Relaxed structures: InGaP2

One point defect at a time was put into InGaP2: P vacancy; In interstitial. The perfect cell has 32 atoms. Its lattice was held, and the atoms relaxed.

A neutral P vacancy in InGaP2 (P-4m2), 32-atom cell, spin-polarized, relaxed in PBEsol:
{"group": "Fmm2", "cell": {"a": 15.959, "b": 15.959, "c": 11.378}, "sites": [["Ga", "8d", 0.1239, 0, 0.1252], ["Ga", "8d", 0.1327, 0, 0.6241], ["Ga", "16e", 0.1226, 0.2494, 0.1246], ["In", "8c", 0, 0.0962, 0.3904], ["In", "8c", 0, 0.1292, 0.8756], ["In", "16e", 0.2483, 0.1263, 0.3721], ["P", "4a", 0, 0, 0.008], ["P", "8b", 0.25, 0.25, 0.0121], ["P", "8c", 0, 0.239, 0.5054], ["P", "8d", 0.2467, 0, 0.0061], ["P", "16e", 0.1205, 0.1237, 0.2417], ["P", "16e", 0.1244, 0.1249, 0.7374]]}

A neutral In interstitial in InGaP2 (P-4m2), 32-atom cell, relaxed in PBEsol:
33
Lattice="0 7.9796 -5.6888 7.9796 0 -5.6888 0 -7.9796 -5.6888" pbc="T T T"
P 5.953 -0.069 -12.983
In 5.927 1.917 -11.464
In 2.034 1.935 -11.421
In 5.799 -2.027 -11.272
P 3.984 -6.044 -9.864
P 0 -1.944 -9.944
P 3.996 1.935 -9.864
P 3.87 -2.058 -9.764
P 4.109 5.922 -9.764
Ga 0 0.155 -8.684
Ga 4.006 -0.03 -8.558
Ga 4.034 -4.082 -8.538
Ga 3.946 3.898 -8.538
P 6.013 -4.043 -7.258
P 2.027 -0.069 -7.295
P 5.985 -0.043 -7.279
P 1.966 3.936 -7.258
P 2.101 -4.028 -7.212
Ga 0 -2.011 -7.24
P 5.879 3.951 -7.212
In 5.978 -2.031 -5.756
In 2.053 1.917 -5.775
In 2.001 5.949 -5.756
In 5.945 1.935 -5.732
In 2.181 -2.027 -5.584
P 0 1.621 -4.376
P 0 -5.902 -4.269
P 0 -2.084 -4.199
In 0 3.687 -3.051
Ga 0 -4.013 -2.866
Ga 0 -0.167 -2.851
Ga 3.973 -0.03 -2.869
P 1.995 -0.043 -1.59
